Si2NbTa2C5 (Imm2)

Si2NbTa2C5 was modelled from Ti2NbTa2C5 (Imm2; itself made from TaC by substitution) by replacing Ti by Si.

Method
Structure relaxed by r2SCAN in the program VASP. Relaxed separately: the machine-learned potential PET-OMAD-S.

Computing times, on virtual CPUs of a shared server
Method | k-points | One run
r2SCAN (VASP) | 9×9×9 | 3 min on 4 CPUs
PET-OMAD-S | n/a | 4.9 s on 1 CPU
One run is the wall time to compute the 10-atom cell from scratch, at fixed geometry with those k-points, plus any analysis of its bands, orbitals and charges, which differs between methods.

A machine-learned potential finds that this structure, once disturbed, distorts and gains at least 130 meV per atom. The density of states is a broadened average over interpolated bands, and can be 20% or more from the value at the Fermi level itself. The formation energy's elemental references include diamond-cubic C.

Properties
Formation energy (eV/atom): r2SCAN gives −0.087, PET-OMAD-S gives −0.119
Volume per atom (Å³): r2SCAN gives 10.21, PET-OMAD-S gives 10.05
Density of states at E_F (states/eV per atom): r2SCAN gives 0.19

It has no band gap in r2SCAN, and the states at the Fermi level are mainly Ta d, Nb d and C p.

Stability
At 0 K, PET-OMAD-S finds it unstable, with imaginary vibration at the zone centre (down to 94i cm⁻¹).

Structure
The crystal is orthorhombic (Imm2). Its primitive cell in JSON:
{"lattice_angstrom": [[-3.0291, 0.0, 0.0], [0.0, 4.371, 0.0], [1.5145, -2.1855, -7.7085]], "species": ["C", "C", "C", "C", "C", "Si", "Si", "Nb", "Ta", "Ta"], "fractional": [[0.0099, 0.5099, 0.0197], [0.5914, 0.0914, 0.1828], [0.1881, 0.6881, 0.3761], [0.7988, 0.2988, 0.5975], [0.4128, 0.9128, 0.8257], [0.005, 0.005, 0.0101], [0.594, 0.594, 0.1881], [0.3978, 0.3978, 0.7956], [0.2011, 0.2011, 0.4023], [0.8011, 0.8011, 0.6021]]}